Relaxed structures: CuSe2O5

Biaxial strain was applied to CuSe2O5 in the (010) plane. Positive strain is tensile. The atoms and the rest of the lattice relaxed, so that the only stress is the imposed one.

CuSe2O5 (C2/c), spin-polarized, not the ground state, relaxed in r2SCAN+D3(BJ) (VASP):
{"group": "C2/c", "cell": {"a": 12.261, "b": 4.907, "c": 7.794, "beta": 112.45}, "sites": [["Cu", "4b", 0, 0.5, 0], ["O", "4e", 0, 0.1199, 0.75], ["O", "8f", 0.1268, 0.2688, 0.1557], ["O", "8f", 0.1278, 0.2723, 0.4937], ["Se", "8f", 0.1425, 0.0589, 0.3333]]}

CuSe2O5 (C2/c), spin-polarized, not the ground state, relaxed in rev-vdW-DF2 (VASP):
{"group": "C2/c", "cell": {"a": 12.21, "b": 5.033, "c": 7.759, "beta": 112.03}, "sites": [["Cu", "4b", 0, 0.5, 0], ["O", "4e", 0, 0.1152, 0.75], ["O", "8f", 0.1289, 0.2693, 0.1514], ["O", "8f", 0.1291, 0.2741, 0.4963], ["Se", "8f", 0.1443, 0.0623, 0.3325]]}

CuSe2O5 (C2/c), -1.5% biaxial strain in the (010) plane, spin-polarized, not the ground state, relaxed in r2SCAN+D3(BJ) (VASP):
{"group": "C2/c", "cell": {"a": 12.075, "b": 4.97, "c": 7.677, "beta": 112.44}, "sites": [["Cu", "4b", 0, 0.5, 0], ["O", "4e", 0, 0.1165, 0.75], ["O", "8f", 0.1282, 0.268, 0.1547], ["O", "8f", 0.1289, 0.2702, 0.4972], ["Se", "8f", 0.1444, 0.0591, 0.3344]]}

CuSe2O5 (C2/c), -1.5% biaxial strain in the (010) plane, spin-polarized, not the ground state, relaxed in rev-vdW-DF2 (VASP):
{"group": "C2/c", "cell": {"a": 12.027, "b": 5.096, "c": 7.643, "beta": 112.03}, "sites": [["Cu", "4b", 0, 0.5, 0], ["O", "4e", 0, 0.1115, 0.75], ["O", "8f", 0.1302, 0.2723, 0.4997], ["O", "8f", 0.1304, 0.2685, 0.1501], ["Se", "8f", 0.1464, 0.0624, 0.3335]]}

CuSe2O5 (C2/c), -0.75% biaxial strain in the (010) plane, spin-polarized, not the ground state, relaxed in r2SCAN+D3(BJ) (VASP):
{"group": "C2/c", "cell": {"a": 12.167, "b": 4.938, "c": 7.736, "beta": 112.44}, "sites": [["Cu", "4b", 0, 0.5, 0], ["O", "4e", 0, 0.1182, 0.75], ["O", "8f", 0.1276, 0.2685, 0.1553], ["O", "8f", 0.1284, 0.2712, 0.4954], ["Se", "8f", 0.1434, 0.059, 0.3338]]}

CuSe2O5 (C2/c), -0.75% biaxial strain in the (010) plane, spin-polarized, not the ground state, relaxed in rev-vdW-DF2 (VASP):
{"group": "C2/c", "cell": {"a": 12.119, "b": 5.064, "c": 7.701, "beta": 112.03}, "sites": [["Cu", "4b", 0, 0.5, 0], ["O", "4e", 0, 0.1135, 0.75], ["O", "8f", 0.1296, 0.2685, 0.1505], ["O", "8f", 0.1297, 0.2734, 0.4978], ["Se", "8f", 0.1454, 0.0622, 0.333]]}

CuSe2O5 (C2/c), +0.75% biaxial strain in the (010) plane, spin-polarized, not the ground state, relaxed in r2SCAN+D3(BJ) (VASP):
{"group": "C2/c", "cell": {"a": 12.351, "b": 4.877, "c": 7.853, "beta": 112.44}, "sites": [["Cu", "4b", 0, 0.5, 0], ["O", "4e", 0, 0.1215, 0.75], ["O", "8f", 0.1261, 0.2694, 0.1562], ["O", "8f", 0.1272, 0.2733, 0.4919], ["Se", "8f", 0.1415, 0.0589, 0.3326]]}

CuSe2O5 (C2/c), +0.75% biaxial strain in the (010) plane, spin-polarized, not the ground state, relaxed in rev-vdW-DF2 (VASP):
{"group": "C2/c", "cell": {"a": 12.302, "b": 5.003, "c": 7.817, "beta": 112.03}, "sites": [["Cu", "4b", 0, 0.5, 0], ["O", "4e", 0, 0.117, 0.75], ["O", "8f", 0.1281, 0.2697, 0.152], ["O", "8f", 0.1285, 0.275, 0.4946], ["Se", "8f", 0.1433, 0.0623, 0.332]]}

CuSe2O5 (C2/c), +1.5% biaxial strain in the (010) plane, spin-polarized, not the ground state, relaxed in r2SCAN+D3(BJ) (VASP):
{"group": "C2/c", "cell": {"a": 12.443, "b": 4.848, "c": 7.911, "beta": 112.44}, "sites": [["Cu", "4b", 0, 0.5, 0], ["O", "4e", 0, 0.123, 0.75], ["O", "8f", 0.1254, 0.2698, 0.1566], ["O", "8f", 0.1266, 0.2744, 0.4901], ["Se", "8f", 0.1405, 0.0589, 0.332]]}

CuSe2O5 (C2/c), +1.5% biaxial strain in the (010) plane, spin-polarized, not the ground state, relaxed in rev-vdW-DF2 (VASP):
{"group": "C2/c", "cell": {"a": 12.394, "b": 4.974, "c": 7.876, "beta": 112.03}, "sites": [["Cu", "4b", 0, 0.5, 0], ["O", "4e", 0, 0.1187, 0.75], ["O", "8f", 0.1273, 0.2701, 0.1525], ["O", "8f", 0.1279, 0.276, 0.4928], ["Se", "8f", 0.1423, 0.0623, 0.3314]]}

CuSe2O5 (C2/c), +1.5% biaxial strain in the (010) plane, other dimensions held, spin-polarized, not the ground state, relaxed in r2SCAN+D3(BJ) (VASP):
{"group": "C2/c", "cell": {"a": 12.443, "b": 4.907, "c": 7.911, "beta": 112.44}, "sites": [["Cu", "4b", 0, 0.5, 0], ["O", "4e", 0, 0.1176, 0.75], ["O", "8f", 0.125, 0.2709, 0.156], ["O", "8f", 0.1262, 0.2749, 0.4901], ["Se", "8f", 0.1402, 0.0628, 0.3316]]}

CuSe2O5 (C2/c), +1.5% biaxial strain in the (010) plane, other dimensions held, spin-polarized, not the ground state, relaxed in rev-vdW-DF2 (VASP):
{"group": "C2/c", "cell": {"a": 12.394, "b": 5.033, "c": 7.876, "beta": 112.03}, "sites": [["Cu", "4b", 0, 0.5, 0], ["O", "4e", 0, 0.1133, 0.75], ["O", "8f", 0.127, 0.2713, 0.1518], ["O", "8f", 0.1276, 0.2764, 0.4928], ["Se", "8f", 0.142, 0.0661, 0.331]]}
